Relaxed structures: Pt2GeSi

Films of Pt2GeSi with (100) faces were cut to different thicknesses. Each has the bulk's composition, and bare surfaces. Indices refer to the conventional cell of the ordered crystal (Pmn21). The in-plane lattice was held at the bulk's, and all atoms relaxed.

Pt2GeSi (Pmn21), relaxed in LDA (GPAW):
{"group": "Pmn2_1", "cell": {"a": 3.606, "b": 5.669, "c": 5.965}, "sites": [["Ge", "2a", 0, 0.9341, 0.4149], ["Pt", "2a", 0, 0.2601, 0.6913], ["Pt", "2a", 0, 0.7397, 0.8079], ["Si", "2a", 0, 0.4324, 0.0859]]}

The (100) surface of Pt2GeSi (Pmn21), 3.6 Å film, relaxed in LDA (GPAW):
8
Lattice="5.6694 0 0 0 5.9645 0 0 0 14.8102" pbc="T T F"
Ge 0.003 0 5.936
Si 2.834 2.982 6.218
Pt 1.409 1.492 7.406
Pt 4.261 1.491 7.403
Pt 1.409 4.473 7.407
Pt 4.261 4.474 7.404
Si 2.836 0 8.592
Ge 5.666 2.982 8.875

The (100) surface of Pt2GeSi (Pmn21), 5.4 Å film, relaxed in LDA (GPAW):
12
Lattice="5.6694 0 0 0 5.9645 0 0 0 16.6203" pbc="T T F"
Ge 5.3 0.422 6.438
Si 2.461 2.611 6.637
Pt 4.253 4.166 6.7
Pt 1.499 4.771 6.693
Pt 1.423 1.18 8.31
Pt 4.189 1.736 8.31
Ge 0.294 3.438 8.31
Si 3.166 5.492 8.31
Pt 4.253 4.166 9.92
Pt 1.499 4.771 9.927
Si 2.461 2.611 9.983
Ge 5.3 0.422 10.183

The (100) surface of Pt2GeSi (Pmn21), 7.2 Å film, relaxed in LDA (GPAW):
16
Lattice="5.6694 0 0 0 5.9645 0 0 0 18.4305" pbc="T T F"
Ge 5.275 0.433 6.336
Si 2.451 2.629 6.625
Pt 4.28 4.172 6.733
Pt 1.49 4.77 6.727
Pt 1.44 1.169 8.247
Pt 4.184 1.765 8.252
Si 3.183 5.462 8.329
Ge 0.315 3.458 8.381
Ge 5.354 0.476 10.049
Si 2.487 2.48 10.101
Pt 4.229 4.151 10.184
Pt 1.486 4.748 10.179
Pt 1.389 1.189 11.697
Pt 4.18 1.788 11.704
Si 3.219 5.612 11.805
Ge 0.395 3.415 12.094
